Monoclinic Cs2CaMg2S4 from first principles

This crystal was built from Cs2SrZn2S4 (C2/m) by replacing Zn by Mg, then replacing Sr by Ca.

r2SCAN: meta-GGA DFT (our DFT code), gave the structure
HSE06: hybrid DFT (our DFT code), at the r2SCAN geometry
PBEsol: plane-wave DFT (our DFT code), relaxed for itself
DD-RSH-CAM: dielectric-dependent hybrid DFT (VASP), at the r2SCAN geometry

Computing times, on virtual CPUs of a shared AMD EPYC server
Method | k-points | One run
r2SCAN (our DFT code) | 6×3×6 | 53 s on 1 CPU
PBEsol (our DFT code) | 6×3×6 | 41 s on 1 CPU
HSE06 (our DFT code) | 3×2×3 | 46 s on 1 CPU
DD-RSH-CAM (VASP) | 3×2×3 | not given
One run is the wall time to compute the 9-atom cell from scratch, at fixed geometry with those k-points, plus any analysis of its bands, orbitals and charges, which differs between methods. One run of DD-RSH-CAM (VASP) leaves out the run for its permittivity.

The formation energy's elemental references include the S8 molecule. DD-RSH-CAM is a range-separated dielectric-dependent hybrid on PBE, with full exact exchange at short range and a share 1/ε∞ at long range. Its range is here the published mean, and isn't fitted. By the cell's electronic permittivity in r2SCAN, 1/ε∞ is 26.9%.

The crystal is monoclinic (C2/m). Its primitive cell in POSCAR format:
Cs2CaMg2S4
1.0
-4.1773 0 0
0 -2.5366 7.6855
2.0887 7.932 0.0623
S Mg Ca Cs
4 2 1 2
Direct
0.2026 0.1504 0.4053
0.7974 0.8496 0.5947
0.4749 0.2184 0.9499
0.5251 0.7816 0.0501
0.3283 0.0226 0.6566
0.6717 0.9774 0.3434
0 0 0
0.1261 0.5326 0.2522
0.8739 0.4674 0.7478

Property | Method and value
Band gap (eV) | r2SCAN gives 3.52, HSE06 gives 3.92, PBEsol gives 2.88, DD-RSH-CAM gives 4.96
Formation energy (eV/atom) | r2SCAN gives −1.781, PBEsol gives −1.557
Volume per atom (Å³) | r2SCAN gives 28.37, PBEsol gives 27.35
Mean static permittivity | r2SCAN gives 8.5, PBEsol gives 9.3
Bulk modulus (GPa) | PBEsol gives 30
Harmonic-mean electron mass (m_e) | r2SCAN gives 0.323, PBEsol gives 0.287
Mean electronic permittivity | r2SCAN gives 3.72, PBEsol gives 4.18
Shear modulus (GPa) | PBEsol gives 18
Debye temperature from elasticity (K) | PBEsol gives 256

In r2SCAN the gap is nearly direct; the valence edge is mainly S p; the conduction edge is mainly Cs s and S s.

At 0 K, r2SCAN finds no imaginary vibration at the zone centre.